Relaxed structures: CoNi2Al2

Films of CoNi2Al2 with (001) faces were cut to different thicknesses. Each has the bulk's composition, and bare surfaces. Indices refer to the conventional cell of the ordered crystal (I4/mmm). The in-plane lattice was held at the bulk's, and all atoms relaxed.

CoNi2Al2 (I4/mmm), relaxed in r2SCAN:
{"group": "I4/mmm", "cell": {"a": 2.796, "c": 14.398}, "sites": [["Al", "4e", 0, 0, 0.1008], ["Co", "2b", 0, 0, 0.5], ["Ni", "4e", 0, 0, 0.3026]]}

CoNi2Al2 (I4/mmm), relaxed in PBEsol:
{"group": "I4/mmm", "cell": {"a": 2.797, "c": 14.359}, "sites": [["Al", "4e", 0, 0, 0.101], ["Co", "2b", 0, 0, 0.5], ["Ni", "4e", 0, 0, 0.3022]]}

CoNi2Al2 (I4/mmm), relaxed in r2SCAN+rVV10:
{"group": "I4/mmm", "cell": {"a": 2.79, "c": 14.362}, "sites": [["Al", "4e", 0, 0, 0.1009], ["Co", "2b", 0, 0, 0.5], ["Ni", "4e", 0, 0, 0.3025]]}

The (001) surface of CoNi2Al2 (I4/mmm), 7.2 Å film, relaxed in r2SCAN:
5
Lattice="2.7965 0 0 0 2.7965 0 0 0 18.6798" pbc="T T F"
Ni 0 0 6.516
Al 1.398 1.398 7.88
Co 0 0 9.34
Al 1.398 1.398 10.8
Ni 0 0 12.164

The (001) surface of CoNi2Al2 (I4/mmm), 7.2 Å film, relaxed in PBEsol:
5
Lattice="2.7973 0 0 0 2.7973 0 0 0 18.6798" pbc="T T F"
Ni 0 0 6.508
Al 1.399 1.399 7.877
Co 0 0 9.34
Al 1.399 1.399 10.803
Ni 0 0 12.171

The (001) surface of CoNi2Al2 (I4/mmm), 7.2 Å film, relaxed in r2SCAN+rVV10:
5
Lattice="2.79 0 0 0 2.79 0 0 0 18.6798" pbc="T T F"
Ni 0 0 6.514
Al 1.395 1.395 7.882
Co 0 0 9.34
Al 1.395 1.395 10.798
Ni 0 0 12.165

The (001) surface of CoNi2Al2 (I4/mmm), 14.4 Å film, relaxed in r2SCAN:
10
Lattice="2.7965 0 0 0 2.7965 0 0 0 25.8599" pbc="T T F"
Ni 0 0 6.499
Al 1.398 1.398 7.859
Co 0 0 9.335
Al 1.398 1.398 10.773
Ni 0 0 12.176
Ni 1.398 1.398 13.683
Al 0 0 15.087
Co 1.398 1.398 16.525
Al 0 0 18.001
Ni 1.398 1.398 19.361

The (001) surface of CoNi2Al2 (I4/mmm), 14.4 Å film, relaxed in PBEsol:
10
Lattice="2.7973 0 0 0 2.7973 0 0 0 25.8599" pbc="T T F"
Ni 0 0 6.501
Al 1.399 1.399 7.862
Co 0 0 9.344
Al 1.399 1.399 10.78
Ni 0 0 12.183
Ni 1.399 1.399 13.677
Al 0 0 15.08
Co 1.399 1.399 16.516
Al 0 0 17.998
Ni 1.399 1.399 19.359

The (001) surface of CoNi2Al2 (I4/mmm), 14.4 Å film, relaxed in r2SCAN+rVV10:
10
Lattice="2.79 0 0 0 2.79 0 0 0 25.8599" pbc="T T F"
Ni 0 0 6.506
Al 1.395 1.395 7.868
Co 0 0 9.343
Al 1.395 1.395 10.779
Ni 0 0 12.18
Ni 1.395 1.395 13.68
Al 0 0 15.081
Co 1.395 1.395 16.517
Al 0 0 17.992
Ni 1.395 1.395 19.353

The (001) surface of CoNi2Al2 (I4/mmm), 21.5 Å film, relaxed in r2SCAN:
15
Lattice="2.7965 0 0 0 2.7965 0 0 0 33.04" pbc="T T F"
Ni 0 0 6.492
Al 1.398 1.398 7.85
Co 0 0 9.327
Al 1.398 1.398 10.766
Ni 0 0 12.168
Ni 1.398 1.398 13.678
Al 0 0 15.069
Co 1.398 1.398 16.52
Al 0 0 17.971
Ni 1.398 1.398 19.362
Ni 0 0 20.872
Al 1.398 1.398 22.274
Co 0 0 23.713
Al 1.398 1.398 25.19
Ni 0 0 26.548

The (001) surface of CoNi2Al2 (I4/mmm), 21.5 Å film, relaxed in PBEsol:
15
Lattice="2.7973 0 0 0 2.7973 0 0 0 33.04" pbc="T T F"
Ni 0 0 6.504
Al 1.399 1.399 7.863
Co 0 0 9.346
Al 1.399 1.399 10.782
Ni 0 0 12.183
Ni 1.399 1.399 13.679
Al 0 0 15.07
Co 1.399 1.399 16.52
Al 0 0 17.97
Ni 1.399 1.399 19.361
Ni 0 0 20.857
Al 1.399 1.399 22.258
Co 0 0 23.694
Al 1.399 1.399 25.177
Ni 0 0 26.536

The (001) surface of CoNi2Al2 (I4/mmm), 21.5 Å film, relaxed in r2SCAN+rVV10:
15
Lattice="2.79 0 0 0 2.79 0 0 0 33.04" pbc="T T F"
Ni 0 0 6.508
Al 1.395 1.395 7.868
Co 0 0 9.343
Al 1.395 1.395 10.78
Ni 0 0 12.18
Ni 1.395 1.395 13.683
Al 0 0 15.071
Co 1.395 1.395 16.52
Al 0 0 17.969
Ni 1.395 1.395 19.357
Ni 0 0 20.86
Al 1.395 1.395 22.26
Co 0 0 23.697
Al 1.395 1.395 25.172
Ni 0 0 26.532
